Crystal record: RuCoZnGe (F-43m)

The starting structure is that of RuRhGa2 (Fm-3m), with Rh replaced by Co and Ga replaced by equal parts of Zn and Ge in one ordered arrangement.

We optimised the atoms and lattice with plane-wave PBEsol in VASP, keeping the symmetry. For comparison we relaxed it with the machine-learned potential MACE-MPA-0.

Computing times, on virtual CPUs of a shared server
Method | k-points | One run
PBEsol (VASP) | 12×12×12 | 60 s on 1 CPU
MACE-MPA-0 | n/a | under 1 s on 1 CPU
One run is the wall time to compute the 4-atom cell from scratch, at fixed geometry with those k-points, plus any analysis of its bands, orbitals and charges, which differs between methods.

The density of states is a broadened average over interpolated bands, and can be 20% or more from the value at the Fermi level itself. The orbitals' densities at the program's own Fermi level add up to more than the PBEsol density of states. Two such values in three are over 10% too low, and some by half. The properties listed below are for a state with no moment on Co. The Fermi velocity is from interpolated bands, which at times puts it 10 to 20% too low.

data_RuCoZnGe
_symmetry_space_group_name_H-M 'F-43m'
_symmetry_Int_Tables_number 216
_cell_length_a 5.824
_cell_length_b 5.824
_cell_length_c 5.824
_cell_angle_alpha 90
_cell_angle_beta 90
_cell_angle_gamma 90
loop_
_atom_site_label
_atom_site_fract_x
_atom_site_fract_y
_atom_site_fract_z
Co1 0 0 0.5
Zn1 0.25 0.25 0.75
Ge1 0.25 0.25 0.25
Ru1 0 0 0

Formation energy (eV/atom): PBEsol gives −0.180, MACE-MPA-0 gives −0.146
Volume per atom (Å³): PBEsol gives 12.35, MACE-MPA-0 gives 12.97
Bulk modulus (GPa): PBEsol gives 218, MACE-MPA-0 gives 190
Density of states at E_F (states/eV per atom): PBEsol gives 0.40
Shear modulus (GPa): PBEsol gives 85, MACE-MPA-0 gives 66
Debye temperature from elasticity (K): PBEsol gives 419, MACE-MPA-0 gives 375
Highest phonon at Γ (cm⁻¹): PBEsol gives 243, MACE-MPA-0 gives 205
Mean Fermi velocity (10⁵ m/s): PBEsol gives 5.4

It has no band gap in PBEsol, and the states at the Fermi level are mainly Co d and Ru d.

At 0 K, PBEsol finds no imaginary vibration at the zone centre.